Magnetic moments of VFeP (Pnma)

The starting structure is Materials Project mp-1103605.

Method
VASP relaxed the atoms and the lattice in PBE, with PBE PAW potentials (P, V_pv, Fe_pv), a 520 eV cutoff, Gaussian smearing of 0.1 eV and 5×8×4 k-points along the computed cell's own vectors. The spins are collinear and spin–orbit coupling is left out, so no moment has an orbital part. An atom's moment is the part within a sphere round it, so the atoms' moments needn't add up to the cell's.

Computing times, on virtual CPUs of a shared Intel Xeon server
Method | k-points | Work | Runs | Total CPU time
PBE (VASP) | 5×8×4 | 1 cell of 12 atoms, relaxed | 6 | 3.9 h
A total includes any relaxation, mostly from another method's geometry, and further runs for band edges, spin states, other properties or references, whose cells and meshes can differ.

The PBE formation energy is against the pure elements, each relaxed by the same method, and has no fitted corrections. In a test on known compounds, such values lay typically 0.05 eV per atom from measured enthalpies, and over 0.18 in one case of ten. It doesn't show whether the crystal is stable against other compounds.

Structure
The crystal is orthorhombic, Pnma (No. 62), with a = 5.884 Å, b = 3.491 Å, c = 6.683 Å. These and the sites are of the conventional cell, and the computed one has 12 atoms.

Element | Site | Position | Spin moment in PBE (μB)
P | 4c | 0.2704, 1/4, 0.1241 | 0.00
V | 4c | 0.0247, 1/4, 0.8262 | 0.00
Fe | 4c | 0.1438, 1/4, 0.4383 | 0.00

Results
Net spin moment of the 12-atom cell: PBE gives 0.00 μB
Formation energy: PBE gives −0.830 eV/atom
Volume: PBE gives 11.44 Å³ per atom

In PBE the state given has no atom with a moment of 0.1 μB or more, and no gap or one of under 0.1 eV. Its spins started with sizes of 2.5 μB on V and 3 μB on Fe. The crystal was first relaxed from a start with parallel spins, and two other patterns of signs were then tried at that geometry. Both ended with much the same moments as the first. An order that wasn't tried may lie lower. The relaxation kept the symmetry of the atoms and their starting spins. Any distortions of under 0.02 Å were then averaged out.